Relaxed structures: Ru3CoAl4

The outermost plane of Al on both faces of a (100) film of Ru3CoAl4 was replaced by Si, Ni or Cu. The film has 32 atoms in its cell. They relaxed, at the in-plane lattice that an earlier step gave it.

A (100) film of Ru3CoAl4, about 8 Å thick ({110} on the underlying cubic axes), relaxed in PBEsol:
32
Lattice="11.8084 0 0 0 4.1562 0 0 0 19.2342" pbc="T T F"
Al 1.469 0 6.494
Al 4.471 0 6.478
Al 7.337 0 6.478
Al 10.339 0 6.494
Ru 0 2.078 6.529
Ru 2.996 2.078 6.514
Ru 8.813 2.078 6.514
Co 5.904 2.078 6.636
Co 0 0 8.576
Ru 2.951 0 8.583
Ru 5.904 0 8.599
Ru 8.857 0 8.583
Al 1.456 2.078 8.565
Al 4.441 2.078 8.611
Al 7.367 2.078 8.611
Al 10.352 2.078 8.565
Al 1.463 0 10.623
Al 10.345 0 10.623
Ru 0 2.078 10.635
Al 4.448 0 10.669
Al 7.36 0 10.669
Ru 2.953 2.078 10.652
Co 5.904 2.078 10.658
Ru 8.855 2.078 10.652
Co 0 0 12.598
Ru 2.908 0 12.72
Ru 5.904 0 12.706
Ru 8.9 0 12.72
Al 4.435 2.078 12.74
Al 7.373 2.078 12.74
Al 1.433 2.078 12.756
Al 10.376 2.078 12.756

A (100) film of Ru3CoAl4, about 8 Å thick ({110} on the underlying cubic axes), relaxed in r2SCAN:
32
Lattice="11.8084 0 0 0 4.1562 0 0 0 19.2342" pbc="T T F"
Al 1.473 0 6.517
Al 4.461 0 6.508
Al 7.348 0 6.508
Al 10.335 0 6.517
Ru 0 2.078 6.506
Ru 3 2.078 6.471
Ru 8.809 2.078 6.471
Co 5.904 2.078 6.611
Al 1.463 2.078 8.549
Al 10.345 2.078 8.549
Co 0 0 8.578
Ru 2.943 0 8.587
Ru 5.904 0 8.611
Ru 8.866 0 8.587
Al 4.433 2.078 8.592
Al 7.375 2.078 8.592
Al 1.471 0 10.642
Al 10.337 0 10.642
Ru 0 2.078 10.623
Ru 2.961 2.078 10.647
Ru 8.847 2.078 10.647
Al 4.441 0 10.686
Al 7.368 0 10.686
Co 5.904 2.078 10.656
Co 0 0 12.623
Ru 5.904 0 12.728
Al 1.443 2.078 12.727
Al 4.431 2.078 12.717
Al 7.377 2.078 12.717
Al 10.365 2.078 12.727
Ru 2.905 0 12.763
Ru 8.904 0 12.763

A (100) film of Ru3CoAl4, about 8 Å thick ({110} on the underlying cubic axes), with Si for the outermost Al, relaxed in PBEsol:
32
Lattice="11.8084 0 0 0 4.1562 0 0 0 19.2763" pbc="T T F"
Ru 0 2.078 6.543
Ru 3.022 2.078 6.51
Ru 8.787 2.078 6.51
Si 1.473 0 6.65
Si 4.492 0 6.643
Si 7.316 0 6.643
Si 10.336 0 6.65
Co 5.904 2.078 6.669
Co 0 0 8.55
Ru 2.951 0 8.579
Ru 5.904 0 8.646
Ru 8.857 0 8.579
Al 1.477 2.078 8.556
Al 4.435 2.078 8.632
Al 7.373 2.078 8.632
Al 10.331 2.078 8.556
Al 1.469 0 10.644
Al 10.339 0 10.644
Ru 0 2.078 10.63
Al 4.427 0 10.72
Al 7.382 0 10.72
Ru 2.953 2.078 10.697
Co 5.904 2.078 10.727
Ru 8.856 2.078 10.697
Co 0 0 12.607
Si 1.412 2.078 12.634
Si 4.432 2.078 12.627
Si 7.377 2.078 12.627
Si 10.396 2.078 12.634
Ru 5.904 0 12.734
Ru 2.883 0 12.766
Ru 8.926 0 12.766

A (100) film of Ru3CoAl4, about 8 Å thick ({110} on the underlying cubic axes), with Si for the outermost Al, relaxed in r2SCAN:
32
Lattice="11.8084 0 0 0 4.1562 0 0 0 19.2763" pbc="T T F"
Ru 0 2.078 6.528
Ru 3.032 2.078 6.494
Ru 8.776 2.078 6.494
Si 1.479 0 6.647
Si 4.502 0 6.647
Si 7.306 0 6.647
Si 10.329 0 6.647
Co 5.904 2.078 6.666
Co 0 0 8.542
Al 1.482 2.078 8.543
Al 10.326 2.078 8.543
Ru 2.948 0 8.574
Ru 8.86 0 8.574
Al 4.43 2.078 8.628
Al 7.378 2.078 8.628
Ru 5.904 0 8.656
Al 1.474 0 10.648
Al 10.334 0 10.648
Ru 0 2.078 10.621
Al 4.422 0 10.734
Al 7.386 0 10.734
Ru 2.956 2.078 10.702
Co 5.904 2.078 10.735
Ru 8.852 2.078 10.702
Co 0 0 12.61
Si 1.402 2.078 12.629
Si 4.425 2.078 12.63
Si 7.383 2.078 12.63
Si 10.406 2.078 12.629
Ru 5.904 0 12.748
Ru 2.872 0 12.782
Ru 8.937 0 12.782

A (100) film of Ru3CoAl4, about 8 Å thick ({110} on the underlying cubic axes), with Ni for the outermost Al, spin-polarized, relaxed in PBEsol (doubtful):
32
Lattice="11.8084 0 0 0 4.1562 0 0 0 19.2763" pbc="T T F"
Ni 4.43 0 6.51
Ni 7.379 0 6.51
Ni 1.297 0 6.637
Ni 10.511 0 6.637
Ru 0 2.078 6.693
Ru 2.927 2.078 6.679
Co 5.904 2.078 6.701
Ru 8.881 2.078 6.679
Ru 5.904 0 8.412
Ru 2.941 0 8.485
Ru 8.867 0 8.485
Co 0 0 8.644
Al 4.418 2.078 8.649
Al 7.39 2.078 8.649
Al 1.432 2.078 8.691
Al 10.377 2.078 8.691
Al 1.486 0 10.627
Al 4.473 0 10.586
Al 7.336 0 10.586
Al 10.322 0 10.627
Co 5.904 2.078 10.632
Ru 2.963 2.078 10.791
Ru 8.845 2.078 10.791
Ru 0 2.078 10.864
Co 0 0 12.575
Ru 2.977 0 12.597
Ru 5.904 0 12.583
Ru 8.831 0 12.597
Ni 4.607 2.078 12.639
Ni 7.202 2.078 12.639
Ni 1.475 2.078 12.766
Ni 10.334 2.078 12.766

A (100) film of Ru3CoAl4, about 8 Å thick ({110} on the underlying cubic axes), with Ni for the outermost Al, spin-polarized, relaxed in r2SCAN (doubtful):
32
Lattice="11.8084 0 0 0 4.1562 0 0 0 19.2763" pbc="T T F"
Ni 4.278 0 6.466
Ni 7.531 0 6.466
Ni 1.312 0 6.589
Ni 10.496 0 6.589
Ru 0 2.078 6.637
Ru 2.795 2.078 6.592
Co 5.904 2.078 6.571
Ru 9.013 2.078 6.592
Ru 5.904 0 8.384
Ru 2.888 0 8.522
Ru 8.92 0 8.522
Co 0 0 8.6
Al 4.387 2.078 8.58
Al 7.422 2.078 8.58
Al 1.415 2.078 8.735
Al 10.393 2.078 8.735
Al 4.489 0 10.542
Al 7.319 0 10.542
Al 1.517 0 10.696
Al 10.291 0 10.696
Co 5.904 2.078 10.677
Ru 3.016 2.078 10.754
Ru 8.792 2.078 10.754
Ru 0 2.078 10.892
Ru 5.904 0 12.639
Co 0 0 12.705
Ru 3.109 0 12.684
Ru 8.699 0 12.684
Ni 4.592 2.078 12.687
Ni 7.216 2.078 12.687
Ni 1.626 2.078 12.81
Ni 10.182 2.078 12.81

A (100) film of Ru3CoAl4, about 8 Å thick ({110} on the underlying cubic axes), with Cu for the outermost Al, spin-polarized, relaxed in PBEsol:
32
Lattice="11.8084 0 0 0 4.1562 0 0 0 19.2763" pbc="T T F"
Cu 4.303 0 6.363
Cu 7.506 0 6.363
Cu 1.317 0 6.482
Cu 10.491 0 6.482
Ru 2.799 2.078 6.741
Co 5.904 2.078 6.726
Ru 9.009 2.078 6.741
Ru 0 2.078 6.757
Ru 5.904 0 8.283
Ru 2.885 0 8.47
Ru 8.924 0 8.47
Co 0 0 8.657
Al 4.4 2.078 8.669
Al 7.408 2.078 8.669
Al 1.388 2.078 8.815
Al 10.42 2.078 8.815
Al 4.516 0 10.462
Al 7.292 0 10.462
Al 1.504 0 10.608
Al 10.305 0 10.608
Co 5.904 2.078 10.619
Ru 3.019 2.078 10.806
Ru 8.789 2.078 10.806
Ru 0 2.078 10.993
Ru 3.105 0 12.536
Ru 5.904 0 12.519
Ru 8.704 0 12.536
Co 0 0 12.55
Cu 4.587 2.078 12.794
Cu 7.221 2.078 12.794
Cu 1.602 2.078 12.914
Cu 10.207 2.078 12.914

A (100) film of Ru3CoAl4, about 8 Å thick ({110} on the underlying cubic axes), with Cu for the outermost Al, spin-polarized, relaxed in r2SCAN (doubtful):
32
Lattice="11.8084 0 0 0 4.1562 0 0 0 19.2763" pbc="T T F"
Cu 4.385 0 6.315
Cu 7.424 0 6.315
Cu 1.318 0 6.47
Cu 10.491 0 6.47
Ru 0 2.078 6.709
Ru 2.845 2.078 6.699
Co 5.904 2.078 6.687
Ru 8.963 2.078 6.699
Ru 5.904 0 8.334
Ru 2.896 0 8.442
Ru 8.912 0 8.442
Co 0 0 8.64
Al 4.398 2.078 8.696
Al 7.411 2.078 8.696
Al 1.383 2.078 8.784
Al 10.425 2.078 8.784
Al 4.521 0 10.492
Al 7.287 0 10.492
Al 1.506 0 10.58
Al 10.302 0 10.58
Co 5.904 2.078 10.636
Ru 3.008 2.078 10.835
Ru 8.8 2.078 10.835
Ru 0 2.078 10.943
Co 0 0 12.59
Ru 3.059 0 12.577
Ru 5.904 0 12.567
Ru 8.749 0 12.577
Cu 4.587 2.078 12.806
Cu 7.222 2.078 12.806
Cu 1.519 2.078 12.961
Cu 10.289 2.078 12.961
